Relaxed structures: InGaTe2

In InGaTe2, every Te atom was replaced by S or Se. Each began in the structure of InGaTe2, and the atoms and the lattice relaxed within its symmetry.

InGaTe2 (I222), unstable to distortion according to a learned potential, relaxed in PBEsol (GPAW):
{"group": "I222", "cell": {"a": 6.829, "b": 8.106, "c": 8.15}, "sites": [["Ga", "2b", 0, 0.5, 0.5], ["Ga", "2c", 0, 0, 0.5], ["In", "2a", 0, 0, 0], ["In", "2d", 0, 0.5, 0], ["Te", "8k", 0.2335, 0.1878, 0.3154]]}

InGaSe2 (I222), held on the lattice of InGaTe2, relaxed in PBEsol (GPAW):
{"group": "I222", "cell": {"a": 6.829, "b": 8.106, "c": 8.15}, "sites": [["Ga", "2b", 0, 0.5, 0.5], ["Ga", "2c", 0, 0, 0.5], ["In", "2a", 0, 0, 0], ["In", "2d", 0, 0.5, 0], ["Se", "8k", 0.2313, 0.1674, 0.336]]}
